Relaxed structures: WO3

In WO3, one W atom in 8 (site 2 of 2) was replaced by Al, Zn or Ir. All runs used one cell of 32 atoms, in which the atoms and the lattice relaxed.

Al substituting for W (site 2 of 2) in WO3 (P21/c), 1 in 8, spin-polarized, relaxed in PBEsol (our DFT code):
32
Lattice="0.0203 7.5182 0.0051 0.0617 0.0049 7.5101 7.6415 0.0203 -0.0578" pbc="T T T"
O 5.974 3.587 -0.033
O 1.746 3.769 -0.008
O 3.811 3.791 1.647
O 5.753 5.662 1.602
O 0.04 0.043 1.837
Al 1.952 0.048 1.825
O 3.834 0.072 1.79
O 1.985 1.909 1.816
W 5.567 3.73 1.946
W 1.771 3.894 1.936
O 1.93 5.685 1.851
W 5.929 7.475 1.872
O 5.708 1.91 2.032
O 7.625 3.792 2.026
O 1.923 0.026 3.705
O 5.562 4.003 3.738
O 5.761 7.345 3.703
O 2.155 3.755 3.752
O 5.998 1.885 5.354
O 0.111 3.966 5.443
W 1.814 7.446 5.504
O 3.831 0.21 5.567
O 1.783 1.885 5.619
O 2.178 5.634 5.632
O 7.666 7.345 5.593
W 2.176 3.677 5.698
W 6.028 3.663 5.672
W 5.612 7.441 5.662
O 3.943 3.556 5.805
O 5.599 5.644 5.796
O 2.032 0.062 7.475
O 5.76 0.266 7.455

Al substituting for W (site 2 of 2) in WO3 (P21/c), 1 in 8, spin-polarized, relaxed in r2SCAN (our DFT code):
32
Lattice="0.0116 7.5261 0.0071 0.0669 0.0069 7.4905 7.6549 0.0114 -0.0524" pbc="T T T"
O 1.921 0.126 -0.011
O 5.991 3.587 -0.037
O 1.73 3.702 -0.001
O 3.818 3.886 1.607
O 5.774 5.698 1.601
Al 1.941 0.039 1.847
O 0.053 0.098 1.815
O 1.889 5.71 1.848
O 3.84 7.516 1.752
O 2.086 1.908 1.861
W 5.536 3.726 1.936
W 1.73 3.948 1.92
W 5.968 7.48 1.909
O 5.615 1.908 2.039
O 7.622 3.791 2.038
O 1.905 0.025 3.688
O 2.173 3.723 3.707
O 5.542 4.021 3.726
O 5.829 7.358 3.724
O 6.046 1.892 5.329
O 0.106 4 5.41
W 1.823 7.379 5.456
O 3.841 0.22 5.607
O 1.765 1.871 5.551
W 6.053 3.661 5.648
O 2.217 5.612 5.599
W 2.184 3.606 5.671
O 7.714 7.297 5.65
W 5.611 7.448 5.697
O 3.939 3.505 5.798
O 5.583 5.658 5.809
O 5.822 0.304 7.439

Zn substituting for W (site 2 of 2) in WO3 (P21/c), 1 in 8, spin-polarized, relaxed in PBEsol (our DFT code):
32
Lattice="0.0047 7.5758 -0.003 0.0554 -0.003 7.6752 7.6823 0.0048 -0.066" pbc="T T T"
O 5.744 0.093 -0.021
O 1.937 3.79 -0.001
W 5.629 3.831 1.689
O 3.947 0.009 1.761
O 7.667 0.051 1.849
O 2.039 1.979 1.814
O 5.767 5.703 1.792
Zn 1.96 0.015 1.876
O 3.84 3.83 1.88
O 7.648 3.775 1.859
O 1.942 5.635 1.884
W 5.905 0.052 2.035
O 5.733 1.928 1.961
W 1.786 3.846 2.046
O 5.81 3.876 3.757
O 5.771 7.508 3.833
O 1.957 0.031 3.851
O 1.938 3.761 3.865
W 5.984 3.681 5.523
O 5.825 1.876 5.616
W 1.804 7.507 5.611
O 0.077 3.791 5.746
O 3.926 3.774 5.728
O 7.682 7.562 5.709
O 3.854 0.002 5.751
O 1.956 1.888 5.769
O 1.964 5.661 5.751
O 5.786 5.661 5.802
W 2.148 3.72 5.88
W 5.651 7.467 5.871
O 2.075 0.074 7.564
O 5.804 3.716 7.587

Ir substituting for W (site 2 of 2) in WO3 (P21/c), 1 in 8, spin-polarized, relaxed in PBEsol (our DFT code):
32
Lattice="0.0173 7.5621 0.0082 0.0725 0.0083 7.5268 7.5893 0.0172 -0.047" pbc="T T T"
O 5.925 3.567 -0.009
O 1.742 3.882 0.002
O 5.695 5.708 1.631
O 3.792 3.787 1.673
O 3.817 0.037 1.824
W 5.78 0.14 1.751
O 1.888 1.886 1.797
Ir 1.976 7.533 1.862
O 0.047 7.561 1.867
O 5.714 1.933 2.049
W 1.794 3.73 1.954
O 7.582 3.825 2.033
W 5.567 3.927 1.963
O 1.937 5.673 1.958
O 1.923 0.089 3.738
O 5.716 7.343 3.699
O 2.13 3.709 3.768
O 5.538 4.004 3.763
O 5.966 1.865 5.38
O 0.11 3.973 5.465
W 5.618 7.404 5.527
W 1.813 0.118 5.619
O 3.828 0.194 5.595
O 2.195 5.707 5.571
O 7.631 7.385 5.583
O 1.767 1.932 5.711
W 5.974 3.625 5.716
W 2.159 3.901 5.719
O 3.915 3.591 5.815
O 5.573 5.638 5.826
O 5.772 0.231 7.449
O 1.978 7.505 7.509

Ir substituting for W (site 2 of 2) in WO3 (P21/c), 1 in 8, spin-polarized, relaxed in rMS-RPBEl (VASP) (doubtful):
32
Lattice="0.009 7.763 0.0023 0.06 0.0025 7.5997 7.7104 0.0092 -0.0612" pbc="T T T"
O 5.856 3.744 -0.039
O 1.904 3.986 0.004
O 5.787 5.845 1.729
W 5.933 0.19 1.776
O 1.941 1.919 1.81
O 3.851 3.908 1.81
O 0.032 0.005 1.878
O 3.866 0.014 1.867
O 7.714 3.879 1.879
W 5.641 4.077 1.942
Ir 2.023 7.681 1.884
O 5.812 1.968 1.965
W 1.797 3.71 1.957
O 1.944 5.845 1.965
O 5.809 7.624 3.72
O 1.943 0.085 3.81
O 2.017 3.823 3.775
O 5.765 4.01 3.759
O 5.867 1.912 5.525
O 0.084 3.871 5.641
O 2.015 5.833 5.611
W 5.697 7.557 5.57
O 7.727 7.767 5.644
W 1.823 0.184 5.687
W 6.015 3.677 5.74
O 3.942 3.874 5.712
O 3.909 7.761 5.651
O 1.956 1.983 5.761
W 2.156 4.06 5.765
O 5.822 5.788 5.762
O 5.823 0.118 7.546
O 2.002 7.7 7.549
